Relaxed structures: HfZr4TiN6

One point defect at a time was put into HfZr4TiN6: N vacancy (next to 2 Hf, 1 Ti and 3 Zr); Zr vacancy (site 4 of 4). The perfect cell has 24 atoms. Its lattice was held, and the atoms relaxed.

HfZr4TiN6 (Pm), relaxed in r2SCAN+SOC:
{"group": "Pm", "cell": {"a": 5.546, "b": 3.199, "c": 7.833, "beta": 90.01}, "sites": [["Hf", "1a", 0.1689, 0, 0.1615], ["N", "1a", 0.1733, 0, 0.6756], ["N", "1a", 0.4888, 0, 0.9936], ["N", "1a", 0.8385, 0, 0.3309], ["N", "1b", 0.0113, 0.5, 0.9995], ["N", "1b", 0.3283, 0.5, 0.3289], ["N", "1b", 0.6594, 0.5, 0.672], ["Ti", "1b", 0.335, 0.5, 0.8319], ["Zr", "1a", 0.4989, 0, 0.5045], ["Zr", "1a", 0.8319, 0, 0.8338], ["Zr", "1b", 0.0009, 0.5, 0.5034], ["Zr", "1b", 0.6648, 0.5, 0.1645]]}

A neutral N vacancy (next to 2 Hf, 1 Ti and 3 Zr) in HfZr4TiN6 (Pm), 24-atom cell, relaxed in r2SCAN:
23
Lattice="0 6.3994 0 -5.546 3.1997 0.0007 -0.001 -3.1997 7.8341" pbc="T T T"
Zr -1.853 3.2 1.261
Hf -4.606 4.827 1.292
Zr -1.878 6.399 1.291
Hf -4.606 7.972 1.292
N -0.907 1.603 2.61
N -3.718 3.2 2.579
N -0.907 4.796 2.61
N -3.74 6.399 2.571
Zr -2.785 1.614 3.944
Zr -0.01 3.2 3.937
Zr -2.785 4.785 3.944
Zr -5.532 3.2 3.967
N -1.888 0 5.272
N -4.58 1.583 5.292
N -1.886 3.2 5.258
N -4.58 4.816 5.292
Zr -0.94 -1.576 6.521
Ti -3.606 0 6.468
Zr -0.94 1.576 6.521
Ti -3.689 3.2 6.551
N -2.855 1.581 7.782
N -5.479 3.2 7.826
N -2.855 4.818 7.782

A neutral N vacancy (next to 2 Hf, 1 Ti and 3 Zr) in HfZr4TiN6 (Pm), 24-atom cell, relaxed in PBEsol:
23
Lattice="0 6.3531 0 -5.5067 3.1765 0.0011 -0.0016 -3.1765 7.7808" pbc="T T T"
Zr -1.843 3.177 1.253
Hf -4.573 4.794 1.289
Zr -1.878 6.353 1.29
Hf -4.573 7.912 1.289
N -0.903 1.587 2.586
N -3.693 3.177 2.565
N -0.903 4.766 2.586
N -3.711 6.353 2.555
Zr -2.765 1.601 3.914
Zr -5.493 3.177 3.94
Zr -0.008 3.177 3.911
Zr -2.765 4.752 3.914
N -1.873 0 5.237
N -1.875 3.177 5.228
N -4.547 1.57 5.265
N -4.547 4.783 5.265
Ti -3.575 0 6.422
Zr -0.936 -1.56 6.472
Zr -0.936 1.56 6.472
Ti -3.666 3.177 6.507
N -2.829 1.575 7.724
N -2.829 4.778 7.724
N -5.446 3.177 7.768

A neutral N vacancy (next to 2 Hf, 1 Ti and 3 Zr) in HfZr4TiN6 (Pm), 24-atom cell, relaxed in r2SCAN+SOC:
23
Lattice="0 6.3984 0 -5.5462 3.1992 0.0005 -0.0007 -3.1992 7.8329" pbc="T T T"
Zr -1.853 3.199 1.261
Hf -4.606 4.826 1.291
Zr -1.877 6.398 1.291
Hf -4.606 7.97 1.291
N -0.906 1.603 2.609
N -3.719 3.199 2.578
N -0.906 4.795 2.609
N -3.74 6.398 2.57
Zr -2.785 1.614 3.943
Zr -0.01 3.199 3.937
Zr -2.785 4.784 3.943
Zr -5.532 3.199 3.967
N -1.888 0 5.27
N -4.58 1.583 5.292
N -1.886 3.199 5.257
N -4.58 4.815 5.292
Zr -0.94 -1.576 6.521
Ti -3.606 0 6.467
Zr -0.94 1.576 6.521
Ti -3.689 3.199 6.549
N -2.855 1.581 7.781
N -5.479 3.199 7.826
N -2.855 4.817 7.781

A neutral Zr vacancy (site 4 of 4) in HfZr4TiN6 (Pm), 24-atom cell, relaxed in r2SCAN:
23
Lattice="0 6.3994 0 -5.546 3.1997 0.0007 -0.001 -3.1997 7.8341" pbc="T T T"
Hf -4.601 7.999 1.214
Hf -4.583 4.8 1.303
Zr -1.87 3.221 1.363
Zr -1.87 6.378 1.363
N -3.755 3.138 2.526
N -0.822 4.8 2.545
N -3.755 6.461 2.526
N -0.895 1.6 2.614
Zr -5.518 3.213 3.947
Zr -5.518 6.386 3.947
Zr -2.776 1.6 3.974
N -1.851 0.06 5.296
N -4.592 1.6 5.281
N -1.851 3.14 5.296
N -4.646 4.8 5.326
Ti -3.682 -0.07 6.441
Ti -3.682 3.27 6.441
Zr -0.989 -1.6 6.468
Zr -0.959 1.6 6.608
N -5.51 0.025 7.828
N -2.84 1.6 7.806
N -5.51 3.175 7.828
N -2.804 4.8 7.794

A neutral Zr vacancy (site 4 of 4) in HfZr4TiN6 (Pm), 24-atom cell, relaxed in PBEsol:
23
Lattice="0 6.3531 0 -5.5067 3.1765 0.0011 -0.0016 -3.1765 7.7808" pbc="T T T"
Hf -4.571 7.941 1.21
Zr -1.856 3.196 1.344
Hf -4.554 4.765 1.3
Zr -1.856 6.333 1.344
N -3.722 3.121 2.522
N -0.828 4.765 2.538
N -3.722 6.408 2.522
N -0.893 1.588 2.598
Zr -2.757 1.588 3.937
Zr -5.483 3.187 3.922
Zr -5.483 6.343 3.922
N -1.849 0.051 5.255
N -4.553 1.588 5.252
N -1.849 3.126 5.255
N -4.601 4.765 5.288
Zr -0.975 -1.588 6.431
Ti -3.656 -0.059 6.406
Ti -3.656 3.235 6.406
Zr -0.947 1.588 6.556
N -2.821 1.588 7.744
N -2.789 4.765 7.732
N -5.468 0.025 7.769
N -5.468 3.152 7.769

A neutral Zr vacancy (site 4 of 4) in HfZr4TiN6 (Pm), 24-atom cell, relaxed in r2SCAN+SOC:
23
Lattice="0 6.3984 0 -5.5462 3.1992 0.0005 -0.0007 -3.1992 7.8329" pbc="T T T"
Hf -4.601 7.998 1.214
Hf -4.583 4.799 1.303
Zr -1.87 3.22 1.363
Zr -1.87 6.377 1.363
N -3.756 3.137 2.525
N -0.822 4.799 2.544
N -3.756 6.46 2.525
N -0.894 1.6 2.613
Zr -5.518 3.213 3.946
Zr -5.518 6.385 3.946
Zr -2.776 1.6 3.973
N -1.851 0.06 5.296
N -4.592 1.6 5.28
N -1.851 3.14 5.296
N -4.646 4.799 5.325
Ti -3.682 -0.071 6.44
Ti -3.682 3.271 6.44
Zr -0.989 -1.6 6.467
Zr -0.959 1.6 6.608
N -5.509 0.025 7.827
N -2.84 1.6 7.805
N -5.509 3.174 7.827
N -2.805 4.799 7.794
